SnMo3S2Se6 (P3m1)

SnMo3S2Se6 was modelled from TiMo3S2Se6 (P3m1; itself made from MoSe2 by substitution) by replacing Ti by Sn.

The geometry is from r2SCAN+D3(BJ) (VASP, 450 eV cutoff) under symmetry constraints. Single-point runs followed with HLE17 (VASP). Values from rev-vdW-DF2 (VASP) follow a separate relaxation.

Computing times, on virtual CPUs of a shared Intel Xeon server
Method | k-points | One run
r2SCAN+D3(BJ) (VASP) | 11×11×1 | 4.5 min on 2 CPUs
rev-vdW-DF2 (VASP) | 11×11×1 | 6.4 min on 2 CPUs
HLE17 (VASP) | 11×11×1 | 15 min on 1 CPU
r2SCAN+rVV10 (VASP) | 11×11×1 | 8.7 min on 12 CPUs
HSE06+D3(BJ) (VASP) | 10×10×1 | 24 min on 16 CPUs
One run is the wall time to compute the 12-atom cell from scratch, at fixed geometry with those k-points, plus any analysis of its bands, orbitals and charges, which differs between methods. HSE06+D3(BJ) (VASP) takes its exact exchange from every second k-point along each axis.

The formation energy's elemental references include the S8 molecule. Optical values are for the mean permittivity over polarisations, from direct transitions, broadened by 0.1 eV or more, and lack excitons, local fields and phonons. They have a k-mesh of their own (16×16×2), which can leave them a few per cent off. Free electrons have Gaussian fillings of 0.2 eV here, and an assumed damping of 0.1 eV. In tests on known metals, the reflectance of orange or red light was typically 5 points off, but up to 30 in coloured ones such as copper and gold. In tests on known crystals, the index and extinction at 193 nm were typically 0.1 off, and at times 0.6. HLE17 is the meta-GGA TPSS with its exchange raised by a quarter and its correlation halved, for band gaps. The density of states is a broadened average over interpolated bands, and can be 20% or more from the value at the Fermi level itself.

The crystal is trigonal, P3m1 (No. 156), with a = 3.340 Å, c = 25.949 Å. Its sites are S 1b (1/3, 2/3, 0.4307), 1b (1/3, 2/3, 0.9411); Sn 1b (1/3, 2/3, 0.6236); Se 1c (2/3, 1/3, 0.1869), 1b (1/3, 2/3, 0.3095), 1c (2/3, 1/3, 0.0602), 1c (2/3, 1/3, 0.6968), 1b (1/3, 2/3, 0.8199), 1c (2/3, 1/3, 0.5505); Mo 1c (2/3, 1/3, 0.3734), 1b (1/3, 2/3, 0.1236), 1c (2/3, 1/3, 0.8838).

Property | r2SCAN+D3(BJ) | rev-vdW-DF2 | HLE17
Formation energy (eV/atom) | −0.570 | −0.540 | n/a
Volume per atom (Å³) | 20.90 | 20.88 | n/a
Reflectance at 589 nm (%) | 40.3 | 44.4 | 44.4
Refractive index at 589 nm | 4.26 | 4.44 | 3.95
Extinction coefficient at 193 nm | 2.23 | 2.02 | 2.14
Density of states within 0.4 eV of E_F (states/eV per atom) | 0.18 | 0.19 | 0.22

It has no band gap in r2SCAN+D3(BJ), and the states at the Fermi level are mainly Se p. It has none in HSE06+D3(BJ) either. The tight-binding model GFN1-xTB disagrees on the volume per atom, giving 19.27 Å³.